Orthorhombic NbIrCuPt from first principles

This crystal was modelled from NbIrRhPt (Pmmm) by replacing Rh by Cu.

PBEsol: plane-wave DFT, gave the structure
HSE06: hybrid DFT, relaxed for itself

Computing times, on virtual CPUs of a shared Intel Xeon server
Method | k-points | One run
PBEsol | 11×10×10 | 52 s on 1 CPU
r2SCAN | 11×10×10 | 2.1 min on 1 CPU
HSE03 | 9×8×8 | 42 s on 4 CPUs
HSE06 | 9×8×8 | 43 s on 4 CPUs
One run is the wall time to compute the 4-atom cell from scratch, at fixed geometry with those k-points, plus any analysis of its bands, orbitals and charges, which differs between methods.

The plasma energy is the unscreened one, from the bands' slopes on the Fermi surface, which was sampled on a fine grid of its own, and not on the k-mesh. It is not the plasmon's energy, which is shifted by transitions between bands. Among metals that have been measured, Drude fits to optical data mostly come within 10% of such values for simple and noble metals. They are up to about 40% lower for transition metals and their compounds, and lower still for strongly correlated ones. The mean over directions is a root mean square. Spin-orbit coupling can matter with Ir and Pt: in tests on metals with 5d elements, it lowered the plasma energy by 5% typically and 17% at most. The product ρλ of resistivity and mean free path follows from the Fermi surface alone, which was sampled on a fine grid of its own, and not on the k-mesh. It assumes one mean free path λ for all electrons, and gives neither ρ nor λ by itself. The smaller it is, the less resistivity a thin film's or wire's surfaces add. As a guide to real films it is rough: among metals that have been measured, fits to resistivity against thickness match it for some, and are larger for most, at times tenfold. The mean over directions is a harmonic one. Spin-orbit coupling can matter with Ir and Pt: in tests on W and Pt, it raised ρλ by 10 to 25%. HSE06 tends to make a metal's bands too wide and its moments too large, so a GGA is often nearer to measurement.

Property | Method and value
Formation energy (eV/atom) | PBEsol gives −0.327, HSE06 gives −0.408
Volume per atom (Å³) | PBEsol gives 14.43, HSE06 gives 14.57
Drude plasma energy (mean over directions), in eV | PBEsol gives 5.01
Resistivity times mean free path, ρλ (mean over directions), in 10⁻¹⁶ Ω m² | PBEsol gives 8.03

It has no band gap in PBEsol. It has none in HSE03 or HSE06 either.

At 0 K, HSE06 finds no imaginary vibration at the zone centre.

The crystal is orthorhombic (Pmmm). Its primitive cell in extended XYZ format, in Å:
4
Lattice="3.846 0 0 0 3.7269 0 0 0 4.0266" pbc="T T T"
Nb 0 0 0
Cu 1.923 0 2.013
Ir 1.923 1.863 0
Pt 0 1.863 2.013